Relaxed structures: Sc3NiZn2

Films of Sc3NiZn2 with (110) faces were cut to different thicknesses. Each has the bulk's composition, and bare surfaces. The in-plane lattice was held at the bulk's, and all atoms relaxed.

The (110) surface of Sc3NiZn2 (P4/mmm), 4.6 Å film, relaxed in r2SCAN:
12
Lattice="9.9115 0 0 0 4.5973 0 0 0 15.2804" pbc="T T F"
Sc 0 2.299 6.355
Sc 3.421 2.299 6.446
Sc 6.49 2.299 6.446
Zn 1.657 0 6.671
Zn 8.254 0 6.671
Ni 4.956 0 6.902
Ni 4.956 2.299 8.378
Zn 1.657 2.299 8.609
Zn 8.254 2.299 8.609
Sc 3.421 0 8.835
Sc 6.49 0 8.835
Sc 0 0 8.926

The (110) surface of Sc3NiZn2 (P4/mmm), 4.6 Å film, relaxed in PBEsol:
12
Lattice="9.8174 0 0 0 4.5608 0 0 0 15.2804" pbc="T T F"
Sc 0 2.28 6.233
Sc 3.363 2.28 6.466
Sc 6.454 2.28 6.466
Zn 1.551 0 6.72
Zn 8.266 0 6.72
Ni 4.909 0 6.92
Ni 4.909 2.28 8.361
Zn 1.551 2.28 8.561
Zn 8.266 2.28 8.561
Sc 3.363 0 8.815
Sc 6.454 0 8.815
Sc 0 0 9.047

The (110) surface of Sc3NiZn2 (P4/mmm), 6.8 Å film, relaxed in r2SCAN:
18
Lattice="9.9115 0 0 0 4.5973 0 0 0 17.5608" pbc="T T F"
Sc 0 2.299 6.406
Zn 1.691 0 6.548
Zn 8.221 0 6.548
Sc 3.424 2.299 6.507
Sc 6.488 2.299 6.507
Ni 4.956 0 6.788
Sc 0 0 8.78
Sc 3.418 0 8.78
Sc 6.494 0 8.78
Zn 1.647 2.299 8.78
Ni 4.956 2.299 8.78
Zn 8.264 2.299 8.78
Ni 4.956 0 10.773
Zn 1.691 0 11.013
Zn 8.221 0 11.013
Sc 3.424 2.299 11.053
Sc 6.488 2.299 11.053
Sc 0 2.299 11.154

The (110) surface of Sc3NiZn2 (P4/mmm), 6.8 Å film, relaxed in PBEsol:
18
Lattice="9.8174 0 0 0 4.5608 0 0 0 17.5608" pbc="T T F"
Sc 0 2.28 6.443
Sc 3.394 2.28 6.527
Sc 6.424 2.28 6.527
Zn 1.671 0 6.571
Zn 8.146 0 6.571
Ni 4.909 0 6.798
Sc 0 0 8.78
Sc 3.38 0 8.78
Sc 6.437 0 8.78
Zn 1.64 2.28 8.78
Ni 4.909 2.28 8.78
Zn 8.178 2.28 8.78
Ni 4.909 0 10.762
Zn 1.671 0 10.99
Zn 8.146 0 10.99
Sc 3.394 2.28 11.034
Sc 6.424 2.28 11.034
Sc 0 2.28 11.118
